Magnetic moments of PbV2O4 (Cmmm)

The starting structure is that of Cd2SnO4 (Pbam), with Cd replaced by V, and Sn replaced by Pb.

Method
VASP relaxed the atoms and the lattice in PBE+U, with PBE PAW potentials (O, V_pv, Pb_d), a 520 eV cutoff, Gaussian smearing of 0.05 eV, U = 3.25 eV on V d and 4×2×7 k-points along the computed cell's own vectors. r2SCAN was run once at that geometry, with no U, from the same starting spins. The spins are collinear and spin–orbit coupling is left out, so no moment has an orbital part. An atom's moment is the part within a sphere round it, so the atoms' moments needn't add up to the cell's. In a test, such moments on V to Ni lay typically 0.2 to 0.4 μB from measured ordered moments. In a test, a search of spin orders like the one below ended with antiparallel spins for three in four known antiferromagnets, and with parallel ones for seven in eight ferromagnets.

Computing times, on virtual CPUs of a shared Intel Xeon server
Method | k-points | Work | Runs | Total CPU time
PBE+U (VASP) | 4×2×7 | 1 cell of 14 atoms, relaxed | 7 | 6.6 h
r2SCAN (VASP) | 4×2×7 | 1 cell of 14 atoms, fixed geometry | 1 | 42 min
A total includes any relaxation, mostly from another method's geometry, and further runs for band edges, spin states, other properties or references, whose cells and meshes can differ.

The atoms moved far, or the cell changed much in shape, as it relaxed. So its bonds may not be those of the starting structure. The PBE+U formation energy is against the pure elements, each relaxed by the same method but with no U on V. It includes the fitted corrections of Wang et al. (2021) that the Materials Project uses: −0.687 eV for each O and −1.700 eV for each V. In a test on known compounds, such values lay typically 0.05 eV per atom from measured enthalpies, and over 0.18 in one case of ten. It doesn't show whether the crystal is stable against other compounds.

Structure
The crystal is orthorhombic (Cmmm). Its 14-atom cell in POSCAR format:
PbV2O4
1.0
6.5998 0 0
0 9.924 0
0 0 3.3477
O V Pb
8 4 2
Direct
0 0.7425 0
0 0.2575 0
0.5 0.7575 0
0.5 0.2425 0
0.2029 0.5 0.5
0.7971 0.5 0.5
0.2971 0 0.5
0.7029 0 0.5
0 0.3546 0.5
0 0.6454 0.5
0.5 0.8546 0.5
0.5 0.1454 0.5
0 0 0
0.5 0.5 0

Spin moments in μB, in the same order of atoms:
PBE+U: −0.02 −0.02 −0.02 −0.02 −0.02 −0.02 −0.02 −0.02 1.90 1.90 1.90 1.90 0.02 0.02
r2SCAN: −0.05 −0.05 −0.05 −0.05 −0.02 −0.02 −0.02 −0.02 1.86 1.86 1.86 1.86 0.03 0.03

Results
Property | Method and value
Net spin moment of the 14-atom cell | PBE+U gives 8.00 μB, r2SCAN gives 7.99 μB
Formation energy | PBE+U gives −1.990 eV/atom
Volume | PBE+U gives 15.66 Å³ per atom

In PBE+U the state given has parallel spins, and a gap at the computed k-points. Its spins started with sizes of 3 μB on V. The crystal was first relaxed from a start with parallel spins, and two other patterns of signs were then tried at that geometry. The first state is the one given. The nearest other had antiparallel spins that cancel, and lay within 1 meV per atom of V of it, above or below. So small a difference leaves the true order open. The relaxation kept the symmetry of the atoms and their starting spins. Any distortions of under 0.02 Å were then averaged out. The crystal started in the space group Pbam and ended in Cmmm.